Cubic HfMnRhNi from first principles

HfMnRhNi was built from HfMnRhCo (F-43m) by replacing Co by Ni.

Method
Structure relaxed by r2SCAN in the program VASP. Relaxed separately: PBEsol (VASP) and the machine-learned potential PET-OMat-S.

Computing times, on virtual CPUs of a shared Intel Xeon server
Method | k-points | One run
r2SCAN (VASP) | 11×11×11 | not given
PBEsol (VASP) | 11×11×11 | not given
revTPSS (VASP) | 11×11×11 | not given
OFR2 (VASP) | 11×11×11 | not given
PET-OMat-S | n/a | under 1 s on 1 CPU
PBEsol+DMFT (w2dynamics) | 16×16×16 | 13 min on 8 CPUs
One run is the wall time to compute the 4-atom cell from scratch, at fixed geometry with those k-points, plus any analysis of its bands, orbitals and charges, which differs between methods. DMFT's k-points and times are for primitive cells, which can have fewer atoms, and one run covers its bands and all the iterations of its loop.

A machine-learned potential finds that this structure, once disturbed, distorts and gains at least 12 meV per atom. r2SCAN tends to overstate a metal's moments. The formation energy's elemental references include antiferromagnetic fcc Mn. The Fermi velocity is from interpolated bands, which at times puts it 10 to 20% too low. The density of states is a broadened average over interpolated bands, and can be 20% or more from the value at the Fermi level itself. Bulk HfMnRhNi was computed with parallel spins. At its relaxed geometry under PBEsol, the lower of two antiparallel starts ends within 15 meV per magnetic atom, so the true order is left open.

Structure
data_HfMnRhNi
_symmetry_space_group_name_H-M 'F-43m'
_symmetry_Int_Tables_number 216
_cell_length_a 6.216
_cell_length_b 6.216
_cell_length_c 6.216
_cell_angle_alpha 90
_cell_angle_beta 90
_cell_angle_gamma 90
loop_
_atom_site_label
_atom_site_fract_x
_atom_site_fract_y
_atom_site_fract_z
Mn1 0 0 0.5
Ni1 0.25 0.25 0.25
Rh1 0.25 0.25 0.75
Hf1 0 0 0

Stability
At 0 K, r2SCAN finds almost no stiffness against one strain.

Properties
Property | Method and value
Formation energy (eV/atom) | r2SCAN gives −0.569, PBEsol gives −0.369, PET-OMat-S gives −0.425
Spin moment per atom (μB) | r2SCAN gives 1.23, PBEsol gives 1.04
Volume per atom (Å³) | r2SCAN gives 15.01, PBEsol gives 14.46, PET-OMat-S gives 15.06
Density of states at E_F (states/eV per atom) | r2SCAN gives 0.72, PBEsol gives 0.83
Highest phonon at Γ (cm⁻¹) | PBEsol gives 200, PET-OMat-S gives 192
Mean Fermi velocity (10⁵ m/s) | r2SCAN gives 4.4, PBEsol gives 3.5

It has no band gap in r2SCAN. Dynamical mean-field theory (PBEsol+DMFT in w2dynamics; U = 6 eV and J = 0.76 eV on Mn d; U = 8.5 eV and J = 0.93 eV on Ni d; U = 4.5 eV and J = 0.67 eV on Rh d) describes the paramagnet at 600 K. Such results depend on U and J. The paramagnet is a bad metal, in which d electrons of Mn scatter too strongly to form quasiparticles, so it has no mass enhancement. It has unscreened d moments of up to 3.8 μB.